Relaxed structures: Ta3NbW2C3

In Ta3NbW2C3, every Nb atom was replaced by Ti, Cr, Zr or Mo. Each began in the structure of Ta3NbW2C3, and the atoms and the lattice relaxed within its symmetry.

Ta3NbW2C3 (P3m1), relaxed in r2SCAN (our DFT code):
{"group": "P3m1", "cell": {"a": 3.097, "c": 14.483}, "sites": [["C", "1c", "2/3", "1/3", 0.0035], ["C", "1c", "2/3", "1/3", 0.3325], ["C", "1c", "2/3", "1/3", 0.66], ["Nb", "1a", 0, 0, 0.7466], ["Ta", "1a", 0, 0, 0.0897], ["Ta", "1a", 0, 0, 0.4185], ["Ta", "1b", "1/3", "2/3", 0.9171], ["W", "1b", "1/3", "2/3", 0.2522], ["W", "1b", "1/3", "2/3", 0.5801]]}

Ta3NbW2C3 (P3m1), relaxed in PBEsol (our DFT code):
{"group": "P3m1", "cell": {"a": 3.081, "c": 14.422}, "sites": [["C", "1c", "2/3", "1/3", 0.0032], ["C", "1c", "2/3", "1/3", 0.3324], ["C", "1c", "2/3", "1/3", 0.6604], ["Nb", "1a", 0, 0, 0.7464], ["Ta", "1a", 0, 0, 0.0893], ["Ta", "1a", 0, 0, 0.4184], ["Ta", "1b", "1/3", "2/3", 0.917], ["W", "1b", "1/3", "2/3", 0.2523], ["W", "1b", "1/3", "2/3", 0.5806]]}

Ta3NbW2C3 (P3m1), relaxed in BEEF-vdW (VASP):
{"group": "P3m1", "cell": {"a": 3.106, "c": 14.551}, "sites": [["C", "1c", "2/3", "1/3", 0.0031], ["C", "1c", "2/3", "1/3", 0.3325], ["C", "1c", "2/3", "1/3", 0.6606], ["Nb", "1a", 0, 0, 0.7466], ["Ta", "1a", 0, 0, 0.0893], ["Ta", "1a", 0, 0, 0.4186], ["Ta", "1b", "1/3", "2/3", 0.9167], ["W", "1b", "1/3", "2/3", 0.2521], ["W", "1b", "1/3", "2/3", 0.5805]]}

Ta3NbW2C3 (P3m1), relaxed in HSE06 (our DFT code):
{"group": "P3m1", "cell": {"a": 3.09, "c": 14.434}, "sites": [["C", "1c", "2/3", "1/3", 0.0033], ["C", "1c", "2/3", "1/3", 0.3324], ["C", "1c", "2/3", "1/3", 0.6603], ["Nb", "1a", 0, 0, 0.7456], ["Ta", "1a", 0, 0, 0.0892], ["Ta", "1a", 0, 0, 0.4179], ["Ta", "1b", "1/3", "2/3", 0.917], ["W", "1b", "1/3", "2/3", 0.2531], ["W", "1b", "1/3", "2/3", 0.5812]]}

Ta3TiW2C3 (P3m1), relaxed in r2SCAN (our DFT code):
{"group": "P3m1", "cell": {"a": 3.077, "c": 14.447}, "sites": [["C", "1c", "2/3", "1/3", 0.0016], ["C", "1c", "2/3", "1/3", 0.333], ["C", "1c", "2/3", "1/3", 0.6637], ["Ta", "1a", 0, 0, 0.0884], ["Ta", "1a", 0, 0, 0.4198], ["Ta", "1b", "1/3", "2/3", 0.9143], ["Ti", "1a", 0, 0, 0.7459], ["W", "1b", "1/3", "2/3", 0.2518], ["W", "1b", "1/3", "2/3", 0.5815]]}

Ta3TiW2C3 (P3m1), relaxed in PBEsol (our DFT code):
{"group": "P3m1", "cell": {"a": 3.061, "c": 14.383}, "sites": [["C", "1c", "2/3", "1/3", 0.0012], ["C", "1c", "2/3", "1/3", 0.333], ["C", "1c", "2/3", "1/3", 0.6642], ["Ta", "1a", 0, 0, 0.0881], ["Ta", "1a", 0, 0, 0.4197], ["Ta", "1b", "1/3", "2/3", 0.9143], ["Ti", "1a", 0, 0, 0.7455], ["W", "1b", "1/3", "2/3", 0.2519], ["W", "1b", "1/3", "2/3", 0.5821]]}

Ta3TiW2C3 (P3m1), relaxed in BEEF-vdW (VASP):
{"group": "P3m1", "cell": {"a": 3.087, "c": 14.513}, "sites": [["C", "1c", "2/3", "1/3", 0.0012], ["C", "1c", "2/3", "1/3", 0.333], ["C", "1c", "2/3", "1/3", 0.6643], ["Ta", "1a", 0, 0, 0.0881], ["Ta", "1a", 0, 0, 0.4198], ["Ta", "1b", "1/3", "2/3", 0.914], ["Ti", "1a", 0, 0, 0.7459], ["W", "1b", "1/3", "2/3", 0.2517], ["W", "1b", "1/3", "2/3", 0.582]]}

Ta3TiW2C3 (P3m1), relaxed in HSE06 (our DFT code):
{"group": "P3m1", "cell": {"a": 3.067, "c": 14.425}, "sites": [["C", "1c", "2/3", "1/3", 0.0013], ["C", "1c", "2/3", "1/3", 0.3331], ["C", "1c", "2/3", "1/3", 0.6641], ["Ta", "1a", 0, 0, 0.0879], ["Ta", "1a", 0, 0, 0.4198], ["Ta", "1b", "1/3", "2/3", 0.9142], ["Ti", "1a", 0, 0, 0.7453], ["W", "1b", "1/3", "2/3", 0.2523], ["W", "1b", "1/3", "2/3", 0.582]]}

Ta3CrW2C3 (P3m1), relaxed in PBEsol (our DFT code):
{"group": "P3m1", "cell": {"a": 3.042, "c": 14.038}, "sites": [["C", "1c", "2/3", "1/3", 0.3346], ["C", "1c", "2/3", "1/3", 0.6759], ["C", "1c", "2/3", "1/3", 0.9933], ["Cr", "1a", 0, 0, 0.7437], ["Ta", "1a", 0, 0, 0.0823], ["Ta", "1a", 0, 0, 0.4238], ["Ta", "1b", "1/3", "2/3", 0.9043], ["W", "1b", "1/3", "2/3", 0.2515], ["W", "1b", "1/3", "2/3", 0.5906]]}

Ta3CrW2C3 (P3m1), relaxed in BEEF-vdW (VASP):
{"group": "P3m1", "cell": {"a": 3.069, "c": 14.172}, "sites": [["C", "1c", "2/3", "1/3", 0.3347], ["C", "1c", "2/3", "1/3", 0.6755], ["C", "1c", "2/3", "1/3", 0.9935], ["Cr", "1a", 0, 0, 0.744], ["Ta", "1a", 0, 0, 0.0824], ["Ta", "1a", 0, 0, 0.4238], ["Ta", "1b", "1/3", "2/3", 0.9045], ["W", "1b", "1/3", "2/3", 0.2513], ["W", "1b", "1/3", "2/3", 0.5903]]}

Ta3CrW2C3 (P3m1), relaxed in HSE06 (our DFT code):
{"group": "P3m1", "cell": {"a": 3.047, "c": 14.044}, "sites": [["C", "1c", "2/3", "1/3", 0.3349], ["C", "1c", "2/3", "1/3", 0.6769], ["C", "1c", "2/3", "1/3", 0.9924], ["Cr", "1a", 0, 0, 0.744], ["Ta", "1a", 0, 0, 0.0813], ["Ta", "1a", 0, 0, 0.4238], ["Ta", "1b", "1/3", "2/3", 0.9033], ["W", "1b", "1/3", "2/3", 0.2522], ["W", "1b", "1/3", "2/3", 0.5912]]}

Ta3ZrW2C3 (P3m1), relaxed in r2SCAN (our DFT code):
{"group": "P3m1", "cell": {"a": 3.116, "c": 14.71}, "sites": [["C", "1c", "2/3", "1/3", 0.0089], ["C", "1c", "2/3", "1/3", 0.3315], ["C", "1c", "2/3", "1/3", 0.6525], ["Ta", "1a", 0, 0, 0.0931], ["Ta", "1a", 0, 0, 0.4158], ["Ta", "1b", "1/3", "2/3", 0.9238], ["W", "1b", "1/3", "2/3", 0.2527], ["W", "1b", "1/3", "2/3", 0.5742], ["Zr", "1a", 0, 0, 0.7476]]}

Ta3ZrW2C3 (P3m1), relaxed in PBEsol (our DFT code):
{"group": "P3m1", "cell": {"a": 3.098, "c": 14.648}, "sites": [["C", "1c", "2/3", "1/3", 0.0084], ["C", "1c", "2/3", "1/3", 0.3315], ["C", "1c", "2/3", "1/3", 0.6531], ["Ta", "1a", 0, 0, 0.0928], ["Ta", "1a", 0, 0, 0.4157], ["Ta", "1b", "1/3", "2/3", 0.9238], ["W", "1b", "1/3", "2/3", 0.2529], ["W", "1b", "1/3", "2/3", 0.5748], ["Zr", "1a", 0, 0, 0.7471]]}

Ta3ZrW2C3 (P3m1), relaxed in BEEF-vdW (VASP):
{"group": "P3m1", "cell": {"a": 3.125, "c": 14.776}, "sites": [["C", "1c", "2/3", "1/3", 0.0084], ["C", "1c", "2/3", "1/3", 0.3315], ["C", "1c", "2/3", "1/3", 0.6532], ["Ta", "1a", 0, 0, 0.0928], ["Ta", "1a", 0, 0, 0.4158], ["Ta", "1b", "1/3", "2/3", 0.9235], ["W", "1b", "1/3", "2/3", 0.2526], ["W", "1b", "1/3", "2/3", 0.5747], ["Zr", "1a", 0, 0, 0.7475]]}

Ta3ZrW2C3 (P3m1), relaxed in HSE06 (our DFT code):
{"group": "P3m1", "cell": {"a": 3.108, "c": 14.668}, "sites": [["C", "1c", "2/3", "1/3", 0.0087], ["C", "1c", "2/3", "1/3", 0.3316], ["C", "1c", "2/3", "1/3", 0.6528], ["Ta", "1a", 0, 0, 0.0929], ["Ta", "1a", 0, 0, 0.4158], ["Ta", "1b", "1/3", "2/3", 0.9236], ["W", "1b", "1/3", "2/3", 0.2532], ["W", "1b", "1/3", "2/3", 0.5745], ["Zr", "1a", 0, 0, 0.7469]]}

Ta3MoW2C3 (P3m1), relaxed in PBEsol (our DFT code):
{"group": "P3m1", "cell": {"a": 3.071, "c": 14.239}, "sites": [["C", "1c", "2/3", "1/3", 0.3334], ["C", "1c", "2/3", "1/3", 0.6658], ["C", "1c", "2/3", "1/3", 0.9993], ["Mo", "1a", 0, 0, 0.7463], ["Ta", "1a", 0, 0, 0.0862], ["Ta", "1a", 0, 0, 0.4208], ["Ta", "1b", "1/3", "2/3", 0.9119], ["W", "1b", "1/3", "2/3", 0.2524], ["W", "1b", "1/3", "2/3", 0.584]]}

Ta3MoW2C3 (P3m1), relaxed in BEEF-vdW (VASP):
{"group": "P3m1", "cell": {"a": 3.097, "c": 14.375}, "sites": [["C", "1c", "2/3", "1/3", 0.3335], ["C", "1c", "2/3", "1/3", 0.6656], ["C", "1c", "2/3", "1/3", 0.9994], ["Mo", "1a", 0, 0, 0.7464], ["Ta", "1a", 0, 0, 0.0863], ["Ta", "1a", 0, 0, 0.4208], ["Ta", "1b", "1/3", "2/3", 0.912], ["W", "1b", "1/3", "2/3", 0.2523], ["W", "1b", "1/3", "2/3", 0.5837]]}

Ta3MoW2C3 (P3m1), relaxed in HSE06 (our DFT code):
{"group": "P3m1", "cell": {"a": 3.074, "c": 14.285}, "sites": [["C", "1c", "2/3", "1/3", 0.3338], ["C", "1c", "2/3", "1/3", 0.6658], ["C", "1c", "2/3", "1/3", 0.999], ["Mo", "1a", 0, 0, 0.7455], ["Ta", "1a", 0, 0, 0.0858], ["Ta", "1a", 0, 0, 0.4207], ["Ta", "1b", "1/3", "2/3", 0.912], ["W", "1b", "1/3", "2/3", 0.2532], ["W", "1b", "1/3", "2/3", 0.5843]]}

Ta3CrW2C3 (P3m1), held on the lattice of Ta3NbW2C3, relaxed in r2SCAN (our DFT code):
{"group": "P3m1", "cell": {"a": 3.097, "c": 14.483}, "sites": [["C", "1c", "2/3", "1/3", 0.3349], ["C", "1c", "2/3", "1/3", 0.6738], ["C", "1c", "2/3", "1/3", 0.9944], ["Cr", "1a", 0, 0, 0.7416], ["Ta", "1a", 0, 0, 0.0822], ["Ta", "1a", 0, 0, 0.423], ["Ta", "1b", "1/3", "2/3", 0.9067], ["W", "1b", "1/3", "2/3", 0.2531], ["W", "1b", "1/3", "2/3", 0.5902]]}

Ta3CrW2C3 (P3m1), held on the lattice of Ta3NbW2C3, relaxed in PBEsol (our DFT code):
{"group": "P3m1", "cell": {"a": 3.081, "c": 14.422}, "sites": [["C", "1c", "2/3", "1/3", 0.3348], ["C", "1c", "2/3", "1/3", 0.6743], ["C", "1c", "2/3", "1/3", 0.9942], ["Cr", "1a", 0, 0, 0.7414], ["Ta", "1a", 0, 0, 0.0819], ["Ta", "1a", 0, 0, 0.4228], ["Ta", "1b", "1/3", "2/3", 0.9065], ["W", "1b", "1/3", "2/3", 0.2532], ["W", "1b", "1/3", "2/3", 0.5908]]}

Ta3CrW2C3 (P3m1), held on the lattice of Ta3NbW2C3, relaxed in BEEF-vdW (VASP):
{"group": "P3m1", "cell": {"a": 3.105, "c": 14.558}, "sites": [["C", "1c", "2/3", "1/3", 0.3349], ["C", "1c", "2/3", "1/3", 0.674], ["C", "1c", "2/3", "1/3", 0.9944], ["Cr", "1a", 0, 0, 0.7419], ["Ta", "1a", 0, 0, 0.0822], ["Ta", "1a", 0, 0, 0.4229], ["Ta", "1b", "1/3", "2/3", 0.9066], ["W", "1b", "1/3", "2/3", 0.2529], ["W", "1b", "1/3", "2/3", 0.5903]]}

Ta3CrW2C3 (P3m1), held on the lattice of Ta3NbW2C3, relaxed in HSE06 (our DFT code):
{"group": "P3m1", "cell": {"a": 3.09, "c": 14.433}, "sites": [["C", "1c", "2/3", "1/3", 0.3351], ["C", "1c", "2/3", "1/3", 0.6754], ["C", "1c", "2/3", "1/3", 0.9932], ["Cr", "1a", 0, 0, 0.7419], ["Ta", "1a", 0, 0, 0.081], ["Ta", "1a", 0, 0, 0.4228], ["Ta", "1b", "1/3", "2/3", 0.9055], ["W", "1b", "1/3", "2/3", 0.254], ["W", "1b", "1/3", "2/3", 0.5913]]}
